Relaxed structures: Zr2Mo2CrC5

A uniaxial stress strained Zr2Mo2CrC5 along [0001]. Positive strain is tensile. The atoms and the rest of the lattice relaxed, so that the only stress is the imposed one.

Zr2Mo2CrC5 (R3m), spin-polarized, relaxed in r2SCAN:
{"group": "R3m", "cell": {"a": 3.167, "c": 38.097}, "sites": [["C", "3a", 0, 0, 0.1944], ["C", "3a", 0, 0, 0.4049], ["C", "3a", 0, 0, 0.6004], ["C", "3a", 0, 0, 0.8022], ["C", "3a", 0, 0, 0.9984], ["Cr", "3a", 0, 0, 0.4979], ["Mo", "3a", 0, 0, 0.1044], ["Mo", "3a", 0, 0, 0.2996], ["Zr", "3a", 0, 0, 0.7012], ["Zr", "3a", 0, 0, 0.8965]]}

Zr2Mo2CrC5 (R3m), spin-polarized, relaxed in PBEsol:
{"group": "R3m", "cell": {"a": 3.14, "c": 37.606}, "sites": [["C", "3a", 0, 0, 0.0016], ["C", "3a", 0, 0, 0.1963], ["C", "3a", 0, 0, 0.4], ["C", "3a", 0, 0, 0.5945], ["C", "3a", 0, 0, 0.8067], ["Cr", "3a", 0, 0, 0.5028], ["Mo", "3a", 0, 0, 0.7006], ["Mo", "3a", 0, 0, 0.8951], ["Zr", "3a", 0, 0, 0.104], ["Zr", "3a", 0, 0, 0.2984]]}

Zr2Mo2CrC5 (R3m), -2% uniaxial strain along [0001], spin-polarized, relaxed in r2SCAN:
{"group": "R3m", "cell": {"a": 3.183, "c": 37.335}, "sites": [["C", "3a", 0, 0, 0.0015], ["C", "3a", 0, 0, 0.1975], ["C", "3a", 0, 0, 0.3997], ["C", "3a", 0, 0, 0.5949], ["C", "3a", 0, 0, 0.8058], ["Cr", "3a", 0, 0, 0.5024], ["Mo", "3a", 0, 0, 0.7004], ["Mo", "3a", 0, 0, 0.8952], ["Zr", "3a", 0, 0, 0.1038], ["Zr", "3a", 0, 0, 0.2987]]}

Zr2Mo2CrC5 (R3m), -2% uniaxial strain along [0001], spin-polarized, relaxed in PBEsol:
{"group": "R3m", "cell": {"a": 3.158, "c": 36.854}, "sites": [["C", "3a", 0, 0, 0.1932], ["C", "3a", 0, 0, 0.4057], ["C", "3a", 0, 0, 0.5998], ["C", "3a", 0, 0, 0.8043], ["C", "3a", 0, 0, 0.9984], ["Cr", "3a", 0, 0, 0.4965], ["Mo", "3a", 0, 0, 0.1055], ["Mo", "3a", 0, 0, 0.2994], ["Zr", "3a", 0, 0, 0.7016], ["Zr", "3a", 0, 0, 0.8956]]}

Zr2Mo2CrC5 (R3m), -1% uniaxial strain along [0001], spin-polarized, relaxed in r2SCAN:
{"group": "R3m", "cell": {"a": 3.175, "c": 37.716}, "sites": [["C", "3a", 0, 0, 0.0015], ["C", "3a", 0, 0, 0.1976], ["C", "3a", 0, 0, 0.3997], ["C", "3a", 0, 0, 0.595], ["C", "3a", 0, 0, 0.8057], ["Cr", "3a", 0, 0, 0.5023], ["Mo", "3a", 0, 0, 0.7004], ["Mo", "3a", 0, 0, 0.8954], ["Zr", "3a", 0, 0, 0.1037], ["Zr", "3a", 0, 0, 0.2987]]}

Zr2Mo2CrC5 (R3m), -1% uniaxial strain along [0001], spin-polarized, relaxed in PBEsol:
{"group": "R3m", "cell": {"a": 3.149, "c": 37.23}, "sites": [["C", "3a", 0, 0, 0.0016], ["C", "3a", 0, 0, 0.196], ["C", "3a", 0, 0, 0.4001], ["C", "3a", 0, 0, 0.5944], ["C", "3a", 0, 0, 0.8067], ["Cr", "3a", 0, 0, 0.5032], ["Mo", "3a", 0, 0, 0.7006], ["Mo", "3a", 0, 0, 0.8947], ["Zr", "3a", 0, 0, 0.1043], ["Zr", "3a", 0, 0, 0.2984]]}

Zr2Mo2CrC5 (R3m), +1% uniaxial strain along [0001], spin-polarized, relaxed in r2SCAN:
{"group": "R3m", "cell": {"a": 3.159, "c": 38.478}, "sites": [["C", "3a", 0, 0, 0.0016], ["C", "3a", 0, 0, 0.198], ["C", "3a", 0, 0, 0.3995], ["C", "3a", 0, 0, 0.5952], ["C", "3a", 0, 0, 0.8055], ["Cr", "3a", 0, 0, 0.5018], ["Mo", "3a", 0, 0, 0.7004], ["Mo", "3a", 0, 0, 0.8959], ["Zr", "3a", 0, 0, 0.1033], ["Zr", "3a", 0, 0, 0.2988]]}

Zr2Mo2CrC5 (R3m), +1% uniaxial strain along [0001], spin-polarized, relaxed in PBEsol:
{"group": "R3m", "cell": {"a": 3.131, "c": 37.982}, "sites": [["C", "3a", 0, 0, 0.1934], ["C", "3a", 0, 0, 0.4054], ["C", "3a", 0, 0, 0.6001], ["C", "3a", 0, 0, 0.8034], ["C", "3a", 0, 0, 0.9983], ["Cr", "3a", 0, 0, 0.4975], ["Mo", "3a", 0, 0, 0.1046], ["Mo", "3a", 0, 0, 0.2994], ["Zr", "3a", 0, 0, 0.7016], ["Zr", "3a", 0, 0, 0.8962]]}

Zr2Mo2CrC5 (R3m), +2% uniaxial strain along [0001], spin-polarized, relaxed in r2SCAN:
{"group": "R3m", "cell": {"a": 3.152, "c": 38.859}, "sites": [["C", "3a", 0, 0, 0.1946], ["C", "3a", 0, 0, 0.4047], ["C", "3a", 0, 0, 0.6006], ["C", "3a", 0, 0, 0.8018], ["C", "3a", 0, 0, 0.9983], ["Cr", "3a", 0, 0, 0.4985], ["Mo", "3a", 0, 0, 0.1038], ["Mo", "3a", 0, 0, 0.2996], ["Zr", "3a", 0, 0, 0.7012], ["Zr", "3a", 0, 0, 0.8969]]}

Zr2Mo2CrC5 (R3m), +2% uniaxial strain along [0001], spin-polarized, relaxed in PBEsol:
{"group": "R3m", "cell": {"a": 3.122, "c": 38.358}, "sites": [["C", "3a", 0, 0, 0.0017], ["C", "3a", 0, 0, 0.1968], ["C", "3a", 0, 0, 0.3998], ["C", "3a", 0, 0, 0.5947], ["C", "3a", 0, 0, 0.8066], ["Cr", "3a", 0, 0, 0.5021], ["Mo", "3a", 0, 0, 0.7007], ["Mo", "3a", 0, 0, 0.8958], ["Zr", "3a", 0, 0, 0.1035], ["Zr", "3a", 0, 0, 0.2984]]}

Zr2Mo2CrC5 (R3m), +2% uniaxial strain along [0001], other dimensions held, spin-polarized, relaxed in r2SCAN:
{"group": "R3m", "cell": {"a": 3.167, "c": 38.859}, "sites": [["C", "3a", 0, 0, 0.1947], ["C", "3a", 0, 0, 0.4047], ["C", "3a", 0, 0, 0.6006], ["C", "3a", 0, 0, 0.8017], ["C", "3a", 0, 0, 0.9984], ["Cr", "3a", 0, 0, 0.4984], ["Mo", "3a", 0, 0, 0.1039], ["Mo", "3a", 0, 0, 0.2996], ["Zr", "3a", 0, 0, 0.7011], ["Zr", "3a", 0, 0, 0.8969]]}

Zr2Mo2CrC5 (R3m), +2% uniaxial strain along [0001], other dimensions held, spin-polarized, relaxed in PBEsol:
{"group": "R3m", "cell": {"a": 3.14, "c": 38.358}, "sites": [["C", "3a", 0, 0, 0.1935], ["C", "3a", 0, 0, 0.4053], ["C", "3a", 0, 0, 0.6002], ["C", "3a", 0, 0, 0.8031], ["C", "3a", 0, 0, 0.9983], ["Cr", "3a", 0, 0, 0.4978], ["Mo", "3a", 0, 0, 0.1043], ["Mo", "3a", 0, 0, 0.2994], ["Zr", "3a", 0, 0, 0.7016], ["Zr", "3a", 0, 0, 0.8965]]}
